Relaxed structures: Tl

In strained Tl, one Tl atom in 36 was replaced by In, Sn or Pb. All runs used one cell of 36 atoms, in which the atoms and the lattice normal to the strained plane relaxed.

Tl (P63/mmc), under -1% of biaxial strain in the (0001) plane, relaxed in PBE:
{"group": "P6_3/mmc", "cell": {"a": 3.581, "c": 5.635}, "sites": [["Tl", "2d", "1/3", "2/3", 0.75]]}

Tl (P63/mmc), under -1% of biaxial strain in the (0001) plane, relaxed in r2SCAN:
{"group": "P6_3/mmc", "cell": {"a": 3.581, "c": 5.505}, "sites": [["Tl", "2d", "1/3", "2/3", 0.75]]}

In substituting for Tl in Tl (P63/mmc), under -1% of biaxial strain in the (0001) plane, 1 in 36, relaxed in PBE:
{"group": "P-6m2", "cell": {"a": 10.743, "c": 11.259}, "sites": [["In", "1a", 0, 0, 0], ["Tl", "1b", 0, 0, 0.5], ["Tl", "1c", "1/3", "2/3", 0], ["Tl", "1d", "1/3", "2/3", 0.5], ["Tl", "1e", "2/3", "1/3", 0], ["Tl", "1f", "2/3", "1/3", 0.5], ["Tl", "6l", 0.3322, 0.0009, 0], ["Tl", "6m", 0.0007, 0.3336, 0.5], ["Tl", "6n", 0.1103, 0.2206, 0.2479], ["Tl", "6n", 0.1109, 0.5555, 0.249], ["Tl", "6n", 0.4445, 0.2223, 0.2505]]}

In substituting for Tl in Tl (P63/mmc), under -1% of biaxial strain in the (0001) plane, 1 in 36, relaxed in r2SCAN:
{"group": "P-6m2", "cell": {"a": 10.743, "c": 10.997}, "sites": [["In", "1a", 0, 0, 0], ["Tl", "1b", 0, 0, 0.5], ["Tl", "1c", "1/3", "2/3", 0], ["Tl", "1d", "1/3", "2/3", 0.5], ["Tl", "1e", "2/3", "1/3", 0], ["Tl", "1f", "2/3", "1/3", 0.5], ["Tl", "6l", 0.3322, 0.0012, 0], ["Tl", "6m", 0.0011, 0.3338, 0.5], ["Tl", "6n", 0.1101, 0.2201, 0.2474], ["Tl", "6n", 0.1109, 0.5555, 0.2487], ["Tl", "6n", 0.4445, 0.2222, 0.2506]]}

Sn substituting for Tl in Tl (P63/mmc), under -1% of biaxial strain in the (0001) plane, 1 in 36, relaxed in PBE:
{"group": "P-6m2", "cell": {"a": 10.743, "c": 11.241}, "sites": [["Sn", "1a", 0, 0, 0], ["Tl", "1b", 0, 0, 0.5], ["Tl", "1c", "1/3", "2/3", 0], ["Tl", "1d", "1/3", "2/3", 0.5], ["Tl", "1e", "2/3", "1/3", 0], ["Tl", "1f", "2/3", "1/3", 0.5], ["Tl", "6l", 0.3305, 0.0008, 0], ["Tl", "6m", 0.3343, 0.0003, 0.5], ["Tl", "6n", 0.11, 0.2201, 0.2478], ["Tl", "6n", 0.1106, 0.5553, 0.2479], ["Tl", "6n", 0.446, 0.223, 0.2501]]}

Sn substituting for Tl in Tl (P63/mmc), under -1% of biaxial strain in the (0001) plane, 1 in 36, relaxed in r2SCAN:
{"group": "P-6m2", "cell": {"a": 10.743, "c": 10.993}, "sites": [["Sn", "1a", 0, 0, 0], ["Tl", "1b", 0, 0, 0.5], ["Tl", "1c", "1/3", "2/3", 0], ["Tl", "1d", "1/3", "2/3", 0.5], ["Tl", "1e", "2/3", "1/3", 0], ["Tl", "1f", "2/3", "1/3", 0.5], ["Tl", "6l", 0.3306, 0.0011, 0], ["Tl", "6m", 0.3343, 0.0004, 0.5], ["Tl", "6n", 0.1098, 0.2196, 0.2474], ["Tl", "6n", 0.1107, 0.5553, 0.2476], ["Tl", "6n", 0.4464, 0.2232, 0.2499]]}

Pb substituting for Tl in Tl (P63/mmc), under -1% of biaxial strain in the (0001) plane, 1 in 36, relaxed in PBE:
{"group": "P-6m2", "cell": {"a": 10.743, "c": 11.255}, "sites": [["Pb", "1a", 0, 0, 0], ["Tl", "1b", 0, 0, 0.5], ["Tl", "1c", "1/3", "2/3", 0], ["Tl", "1d", "1/3", "2/3", 0.5], ["Tl", "1e", "2/3", "1/3", 0], ["Tl", "1f", "2/3", "1/3", 0.5], ["Tl", "6l", 0.3322, 0.0002, 0], ["Tl", "6m", 0.3348, 0.0007, 0.5], ["Tl", "6n", 0.1109, 0.5555, 0.2487], ["Tl", "6n", 0.111, 0.222, 0.2504], ["Tl", "6n", 0.4457, 0.2229, 0.2501]]}

Pb substituting for Tl in Tl (P63/mmc), under -1% of biaxial strain in the (0001) plane, 1 in 36, relaxed in r2SCAN:
{"group": "P-6m2", "cell": {"a": 10.743, "c": 11.007}, "sites": [["Pb", "1a", 0, 0, 0], ["Tl", "1b", 0, 0, 0.5], ["Tl", "1c", "1/3", "2/3", 0], ["Tl", "1d", "1/3", "2/3", 0.5], ["Tl", "1e", "2/3", "1/3", 0], ["Tl", "1f", "2/3", "1/3", 0.5], ["Tl", "6l", 0.3319, 0.0003, 0], ["Tl", "6m", 0.3349, 0.0008, 0.5], ["Tl", "6n", 0.1109, 0.5555, 0.2484], ["Tl", "6n", 0.111, 0.2219, 0.2505], ["Tl", "6n", 0.4461, 0.223, 0.2499]]}
